Relaxed structures: Ni3C

In Ni3C, one Ni atom in 24 was replaced by Zn or Pd. All runs used one cell of 32 atoms, in which the atoms and the lattice relaxed.

Zn substituting for Ni in Ni3C (R-3c), 1 in 24, relaxed in r2SCAN:
32
Lattice="4.5701 2.6217 -4.2666 4.5701 -2.6217 4.2666 0 -5.3083 -4.3063" pbc="T T T"
C 2.29 -4.001 -6.431
Ni 5.308 -3.984 -5.362
Ni 3.049 -2.653 -5.373
Ni 5.326 -1.369 -5.359
Ni 1.496 -5.31 -3.219
Ni 6.105 -5.277 -3.239
Zn 3.586 -3.981 -3.23
Ni 8.361 -3.981 -3.23
Ni 1.496 -2.652 -3.241
Ni 6.105 -2.685 -3.22
Ni 3.828 -1.337 -3.224
Ni 6.082 -0.018 -3.225
Ni 3.811 1.281 -3.202
C 9.133 -2.651 -2.148
C 4.635 -2.578 -2.093
C 6.846 1.297 -2.131
Ni 5.326 -6.593 -1.101
Ni 3.049 -5.31 -1.086
Ni 5.308 -3.979 -1.098
Ni 3.057 -2.618 -1.096
Ni 7.627 -2.632 -1.068
Ni 0.784 -1.327 -1.077
Ni 5.466 -1.327 -1.077
Ni 3.057 -0.036 -1.057
Ni 7.627 -0.022 -1.085
C 4.635 -0.077 -0.06
C 2.29 -3.962 -0.028
C 6.846 -3.951 -0.022
C 9.133 -0.003 -0.005
Ni 3.811 -3.935 1.049
Ni 6.082 -2.636 1.072
Ni 3.828 -1.317 1.071

Zn substituting for Ni in Ni3C (R-3c), 1 in 24, relaxed in PBEsol:
32
Lattice="4.5495 2.6089 -4.2595 4.5495 -2.6089 4.2595 0 -5.2825 -4.2991" pbc="T T T"
C 2.28 -3.98 -6.419
Ni 5.284 -3.962 -5.356
Ni 3.039 -2.638 -5.365
Ni 5.3 -1.366 -5.349
Ni 1.492 -5.279 -3.215
Ni 6.079 -5.25 -3.235
Zn 3.585 -3.962 -3.224
Ni 8.321 -3.962 -3.224
Ni 6.079 -2.673 -3.214
Ni 1.492 -2.644 -3.233
Ni 3.81 -1.323 -3.216
Ni 6.051 -0.019 -3.218
Ni 3.796 1.272 -3.197
C 4.61 -2.569 -2.093
C 9.092 -2.638 -2.144
C 6.816 1.291 -2.13
Ni 5.3 -6.558 -1.099
Ni 3.039 -5.286 -1.083
Ni 5.284 -3.962 -1.093
Ni 3.041 -2.603 -1.092
Ni 7.589 -2.616 -1.068
Ni 0.783 -1.321 -1.075
Ni 5.436 -1.321 -1.075
Ni 3.041 -0.038 -1.057
Ni 7.589 -0.025 -1.081
C 4.61 -0.072 -0.056
C 2.28 -3.943 -0.029
C 6.816 -3.932 -0.02
C 9.092 -0.003 -0.005
Ni 3.796 -3.914 1.047
Ni 6.051 -2.622 1.069
Ni 3.81 -1.318 1.067

Zn substituting for Ni in Ni3C (R-3c), 1 in 24, relaxed in HSE06:
32
Lattice="4.5766 2.6291 -4.2315 4.5766 -2.6291 4.2315 0 -5.3281 -4.2737" pbc="T T T"
Ni 5.32 -4.017 -5.32
Ni 3.034 -2.664 -5.334
Ni 5.346 -1.359 -5.319
Ni 1.493 -5.344 -3.194
Ni 6.103 -5.311 -3.219
Zn 3.599 -3.996 -3.205
Ni 8.386 -3.996 -3.205
Ni 6.103 -2.681 -3.192
Ni 1.493 -2.648 -3.216
Ni 3.831 -1.36 -3.2
Ni 6.109 -0.013 -3.203
Ni 3.807 1.299 -3.177
C 9.146 -2.663 -2.132
C 4.643 -2.574 -2.062
C 2.292 1.311 -2.111
C 6.856 1.301 -2.112
Ni 5.346 -6.633 -1.091
Ni 3.034 -5.329 -1.077
Ni 5.32 -3.975 -1.091
Ni 7.645 -2.659 -1.061
Ni 3.068 -2.639 -1.087
Ni 0.764 -1.332 -1.068
Ni 5.474 -1.332 -1.068
Ni 7.645 -0.005 -1.076
Ni 3.068 -0.025 -1.05
C 4.643 -0.09 -0.075
C 2.292 -3.975 -0.026
C 6.856 -3.965 -0.025
C 9.146 -0.001 -0.004
Ni 3.807 -3.963 1.04
Ni 6.109 -2.651 1.066
Ni 3.831 -1.304 1.063

Pd substituting for Ni in Ni3C (R-3c), 1 in 24, relaxed in r2SCAN:
32
Lattice="4.5632 2.6234 -4.2754 4.5632 -2.6234 4.2754 0 -5.3349 -4.3291" pbc="T T T"
C 2.283 -4.02 -6.459
Ni 5.307 -4.025 -5.418
Ni 3.037 -2.631 -5.445
Ni 5.327 -1.394 -5.389
C 2.287 -1.347 -4.294
Ni 6.103 -5.318 -3.278
Ni 1.478 -2.666 -3.256
Ni 1.478 -5.336 -3.238
Pd 3.695 -4.001 -3.247
Ni 8.348 -4.001 -3.247
Ni 6.103 -2.685 -3.216
Ni 3.829 -1.293 -3.223
Ni 6.077 -0.014 -3.243
Ni 3.802 1.286 -3.215
C 9.116 -2.669 -2.154
C 4.592 -2.588 -2.111
Ni 5.327 -6.609 -1.104
Ni 5.307 -3.978 -1.075
Ni 3.04 -2.608 -1.061
Ni 7.612 -2.633 -1.072
Ni 0.775 -1.334 -1.082
Ni 5.43 -1.334 -1.082
Ni 3.04 -0.06 -1.104
Ni 7.612 -0.034 -1.093
Ni 3.037 -5.371 -1.048
C 4.592 -0.079 -0.054
C 2.283 -3.982 -0.034
C 9.116 0.001 -0.01
Ni 3.802 -3.954 1.051
Ni 6.077 -2.653 1.078
Ni 3.829 -1.374 1.059
C 2.287 -1.321 2.129

Pd substituting for Ni in Ni3C (R-3c), 1 in 24, relaxed in PBEsol:
32
Lattice="4.5448 2.6105 -4.2697 4.5448 -2.6105 4.2697 0 -5.3022 -4.3193" pbc="T T T"
C 2.274 -3.995 -6.448
Ni 5.286 -3.992 -5.407
Ni 3.03 -2.619 -5.43
Ni 5.302 -1.384 -5.377
C 2.278 -1.338 -4.285
Ni 6.082 -5.284 -3.269
Ni 1.476 -5.298 -3.234
Pd 3.688 -3.977 -3.24
Ni 8.312 -3.977 -3.24
Ni 1.476 -2.655 -3.245
Ni 6.082 -2.67 -3.21
Ni 3.813 -1.283 -3.218
Ni 6.048 -0.014 -3.234
Ni 3.79 1.278 -3.21
C 9.078 -2.653 -2.149
C 4.571 -2.58 -2.111
Ni 5.302 -6.569 -1.102
Ni 5.286 -3.961 -1.072
Ni 3.025 -2.592 -1.059
Ni 7.577 -2.616 -1.07
Ni 0.773 -1.326 -1.08
Ni 5.402 -1.326 -1.08
Ni 3.025 -0.059 -1.1
Ni 7.577 -0.035 -1.089
Ni 3.03 -5.334 -1.049
C 2.274 -3.958 -0.031
C 4.571 -0.071 -0.049
C 9.078 0.002 -0.011
Ni 3.79 -3.929 1.05
Ni 6.048 -2.637 1.075
Ni 3.813 -1.368 1.059
C 2.278 -1.313 2.126

Pd substituting for Ni in Ni3C (R-3c), 1 in 24, relaxed in HSE06:
32
Lattice="4.5723 2.63 -4.2372 4.5723 -2.63 4.2372 0 -5.3431 -4.2872" pbc="T T T"
C 2.288 -4.026 -6.4
C 4.566 -0.043 -6.373
Ni 5.319 -4.046 -5.369
Ni 3.027 -2.632 -5.394
Ni 5.348 -1.379 -5.339
Ni 1.484 -5.353 -3.207
Ni 6.105 -5.343 -3.247
Pd 3.719 -4.007 -3.215
Ni 8.38 -4.007 -3.215
Ni 1.484 -2.662 -3.224
Ni 6.105 -2.672 -3.183
Ni 3.831 -1.313 -3.199
Ni 6.103 -0.01 -3.213
Ni 3.799 1.303 -3.189
C 4.597 -2.592 -2.089
C 6.859 1.303 -2.125
Ni 5.348 -6.636 -1.092
Ni 5.319 -3.968 -1.062
Ni 7.635 -2.65 -1.064
Ni 3.052 -2.624 -1.05
Ni 0.764 -1.336 -1.072
Ni 5.424 -1.336 -1.072
Ni 3.052 -0.048 -1.093
Ni 7.635 -0.021 -1.08
Ni 3.027 -5.383 -1.037
C 4.597 -0.079 -0.055
C 2.288 -3.989 -0.031
C 6.859 -3.975 -0.019
Ni 3.799 -3.974 1.046
Ni 6.103 -2.662 1.07
Ni 3.831 -1.358 1.056
C 4.566 -2.629 4.23
